RbLiCu2Br4 (I222)

This crystal was derived from KLiCu2Br4 (I222) by replacing K by Rb.

Structure relaxed by HSE06 in our DFT code. Also run on that structure: MS2 (GPAW). Relaxed separately: r2SCAN (our DFT code) and the machine-learned potential PET-OMAD-S.

Computing times, on virtual CPUs of a shared AMD EPYC server
Method | k-points | One run
HSE06 (our DFT code) | 5×5×5 | 66 s on 4 CPUs
r2SCAN (our DFT code) | 5×5×5 | 75 s on 1 CPU
MS2 (GPAW) | 5×5×5 | not given
MS-PBEl (VASP) | 5×5×5 | not given
HSEsol (our DFT code) | 3×3×3 | 92 s on 1 CPU
PET-OMAD-S | n/a | under 1 s on 1 CPU
One run is the wall time to compute the 8-atom cell from scratch, at fixed geometry with those k-points, plus any analysis of its bands, orbitals and charges, which differs between methods. Semilocal runs correct the energies, forces and stresses of HSEsol (our DFT code) for a coarse k-mesh, and a single run's time leaves them out.

The formation energy's elemental references include the Br2 molecule.

data_RbLiCu2Br4
_symmetry_space_group_name_H-M 'I222'
_symmetry_Int_Tables_number 23
_cell_length_a 6.793
_cell_length_b 8.287
_cell_length_c 8.902
_cell_angle_alpha 90
_cell_angle_beta 90
_cell_angle_gamma 90
loop_
_atom_site_label
_atom_site_fract_x
_atom_site_fract_y
_atom_site_fract_z
Li1 0 0 0.5
Rb1 0 0 0
Cu1 0 0.5 0.1512
Br1 0.2325 0.1651 0.3354

Rb has 8 Br at 3.63 to 3.64 Å; Li has 4 Br at 2.55 Å.

Band gap (eV): HSE06 gives 3.58, r2SCAN gives 2.45, MS2 gives 2.37
Formation energy (eV/atom): HSE06 gives −1.186, r2SCAN gives −1.193, PET-OMAD-S gives −1.018
Volume per atom (Å³): HSE06 gives 31.32, r2SCAN gives 29.61, PET-OMAD-S gives 28.39
Bulk modulus (GPa): PET-OMAD-S gives 11
Harmonic-mean electron mass (m_e): r2SCAN gives 0.559
Harmonic-mean hole mass (m_e): r2SCAN gives 1.36
Shear modulus (GPa): PET-OMAD-S gives 5

In HSE06 the gap is indirect. MS-PBEl in the program VASP disagrees on the harmonic-mean hole mass, giving 2.05 m_e. Local-orbital vdW-DF-C09 in the program SIESTA disagrees on the harmonic-mean hole mass, giving 0.97 m_e.

At 0 K, HSE06 finds no imaginary vibration at the zone centre, though PBEsol in our DFT code finds a vibration that is very soft or unstable.